Relaxed structures: Pb2Sn2S3Se

In Pb2Sn2S3Se, a fraction x of the Pb atoms was replaced by Ge. Every composition used one cell of 8 atoms with 2 of these sites, and the atoms and the lattice relaxed.

Pb2Sn2S3Se (Pm), relaxed in SOGGA (VASP):
{"group": "Pm", "cell": {"a": 7.145, "b": 4.125, "c": 7.162, "beta": 109.47}, "sites": [["Pb", "1a", 0.4956, 0, 0.491], ["Pb", "1b", 0.002, 0.5, 0.4949], ["S", "1a", 0.2503, 0, 0.7644], ["S", "1a", 0.7436, 0, 0.2455], ["S", "1b", 0.2471, 0.5, 0.239], ["Se", "1b", 0.753, 0.5, 0.7579], ["Sn", "1a", 0.0116, 0, 0.0037], ["Sn", "1b", 0.4967, 0.5, 0.0034]]}

PbGeSn2S3Se (Pm), relaxed in SOGGA (VASP):
{"group": "Pm", "cell": {"a": 7.037, "b": 4.004, "c": 7.1, "beta": 108.37}, "sites": [["Ge", "1b", 0.9771, 0.5, 0.4854], ["Pb", "1a", 0.4831, 0, 0.492], ["S", "1a", 0.2573, 0, 0.7669], ["S", "1a", 0.7872, 0, 0.2845], ["S", "1b", 0.2472, 0.5, 0.2348], ["Se", "1b", 0.7699, 0.5, 0.7378], ["Sn", "1a", 0.0006, 0, 0.0076], ["Sn", "1b", 0.4776, 0.5, 0.991]]}

Ge2Sn2S3Se (Pm), relaxed in PBEsol (our DFT code):
{"group": "Pm", "cell": {"a": 6.86, "b": 3.936, "c": 6.932, "beta": 108.9}, "sites": [["Ge", "1a", 0.492, 0, 0.5109], ["Ge", "1b", 0.5096, 0.5, 0.0245], ["S", "1a", 0.2594, 0, 0.7366], ["S", "1a", 0.7254, 0, 0.2258], ["S", "1b", 0.2645, 0.5, 0.2447], ["Se", "1b", 0.7271, 0.5, 0.7342], ["Sn", "1a", 0.01, 0, 0.0154], ["Sn", "1b", 0.0121, 0.5, 0.5079]]}

Ge2Sn2S3Se (Pm), relaxed in SOGGA (VASP):
{"group": "Pm", "cell": {"a": 6.827, "b": 3.913, "c": 6.841, "beta": 109.04}, "sites": [["Ge", "1a", 0.4904, 0, 0.5043], ["Ge", "1b", 0.5068, 0.5, 0.0211], ["S", "1a", 0.262, 0, 0.7416], ["S", "1a", 0.7252, 0, 0.2301], ["S", "1b", 0.2682, 0.5, 0.2483], ["Se", "1b", 0.7285, 0.5, 0.736], ["Sn", "1a", 0.0081, 0, 0.0126], ["Sn", "1b", 0.0109, 0.5, 0.5061]]}
